Relaxed structures: BaSrHf2O6

Shear strain was applied to BaSrHf2O6 between [110] and [001]. The strain is the decrease of the right angle between them, in hundredths of a radian. Only the atoms relaxed in the strained cells.

BaSrHf2O6 (P4/mmm), +1.5% shear strain between [110] and [001], relaxed in r2SCAN (VASP):
{"group": "C2/m", "cell": {"a": 5.847, "b": 5.847, "c": 8.268, "beta": 90.86}, "sites": [["Ba", "2b", 0, 0.5, 0], ["Hf", "4i", 0.0006, 0, 0.2533], ["O", "2a", 0, 0, 0], ["O", "2c", 0, 0, 0.5], ["O", "8j", 0.249, 0.2505, 0.7436], ["Sr", "2d", 0, 0.5, 0.5]]}

BaSrHf2O6 (P4/mmm), +1.5% shear strain between [110] and [001], relaxed in PBE (VASP):
{"group": "C2/m", "cell": {"a": 5.891, "b": 5.891, "c": 8.331, "beta": 90.86}, "sites": [["Ba", "2b", 0, 0.5, 0], ["Hf", "4i", 0.0006, 0, 0.2531], ["O", "2a", 0, 0, 0], ["O", "2c", 0, 0, 0.5], ["O", "8j", 0.2488, 0.2506, 0.7441], ["Sr", "2d", 0, 0.5, 0.5]]}

BaSrHf2O6 (P4/mmm), +3% shear strain between [110] and [001], relaxed in r2SCAN (VASP):
{"group": "C2/m", "cell": {"a": 5.848, "b": 5.847, "c": 8.269, "beta": 91.72}, "sites": [["Ba", "2b", 0, 0.5, 0], ["Hf", "4i", 0.0011, 0, 0.2533], ["O", "2a", 0, 0, 0], ["O", "2c", 0, 0, 0.5], ["O", "8j", 0.2481, 0.251, 0.7436], ["Sr", "2d", 0, 0.5, 0.5]]}

BaSrHf2O6 (P4/mmm), +3% shear strain between [110] and [001], relaxed in PBE (VASP):
{"group": "C2/m", "cell": {"a": 5.892, "b": 5.891, "c": 8.332, "beta": 91.72}, "sites": [["Ba", "2b", 0, 0.5, 0], ["Hf", "4i", 0.0014, 0, 0.2531], ["O", "2a", 0, 0, 0], ["O", "2c", 0, 0, 0.5], ["O", "8j", 0.2474, 0.2513, 0.7441], ["Sr", "2d", 0, 0.5, 0.5]]}

BaSrHf2O6 (P4/mmm), +4.5% shear strain between [110] and [001], relaxed in r2SCAN (VASP):
{"group": "C2/m", "cell": {"a": 5.848, "b": 5.847, "c": 8.27, "beta": 92.58}, "sites": [["Ba", "2b", 0, 0.5, 0], ["Hf", "4i", 0.0017, 0, 0.2533], ["O", "2a", 0, 0, 0], ["O", "2c", 0, 0, 0.5], ["O", "8j", 0.2469, 0.2516, 0.7437], ["Sr", "2d", 0, 0.5, 0.5]]}

BaSrHf2O6 (P4/mmm), +4.5% shear strain between [110] and [001], relaxed in PBE (VASP):
{"group": "C2/m", "cell": {"a": 5.893, "b": 5.891, "c": 8.333, "beta": 92.58}, "sites": [["Ba", "2b", 0, 0.5, 0], ["Hf", "4i", 0.0019, 0, 0.2531], ["O", "2a", 0, 0, 0], ["O", "2c", 0, 0, 0.5], ["O", "8j", 0.2465, 0.2518, 0.7441], ["Sr", "2d", 0, 0.5, 0.5]]}
